Trigonal Pt3Cu4 from first principles

The starting structure is a calculated one from the Alexandria database (agm003257912).

The geometry is from PBEsol (VASP, 500 eV cutoff) under symmetry constraints. Single-point runs followed with r2SCAN (GPAW). Values from the machine-learned potential MACE-MPA-0 follow a separate relaxation.

Computing times, on virtual CPUs of a shared Intel Xeon server
Method | k-points | One run
PBEsol (VASP) | 8×8×8 | not given
v2-sregTM (VASP) | 8×8×8 | not given
r2SCAN (GPAW) | 8×8×8 | 3.9 min on 8 CPUs
MACE-MPA-0 | n/a | under 1 s on 1 CPU
One run is the wall time to compute the 7-atom cell from scratch, at fixed geometry with those k-points, plus any analysis of its bands, orbitals and charges, which differs between methods.

The density of states is a broadened average over interpolated bands, and can be 20% or more from the value at the Fermi level itself.

The crystal is trigonal (R3). Its primitive cell in extended XYZ format, in Å:
7
Lattice="3.4941 2.0173 2.1733 -3.4941 2.0173 2.1733 0 -4.0346 2.1733" pbc="T T T"
Cu 0 0 2.195
Cu -0.495 -1.418 4.336
Cu 1.476 0.28 4.336
Cu -0.981 1.138 4.336
Pt -2.454 0.861 2.173
Pt 0.481 -2.556 2.173
Pt 1.973 1.695 2.173

Formation energy (eV/atom): PBEsol gives −0.096, MACE-MPA-0 gives −0.110
Volume per atom (Å³): PBEsol gives 13.13, MACE-MPA-0 gives 13.72
Bulk modulus (GPa): MACE-MPA-0 gives 172
Density of states within 0.4 eV of E_F (states/eV per atom): PBEsol gives 0.69, r2SCAN gives 0.62

It has no band gap in PBEsol, and the states at the Fermi level are mainly Pt d and Cu d.

At 0 K, MACE-MPA-0 finds no imaginary vibration in a supercell of 56 atoms.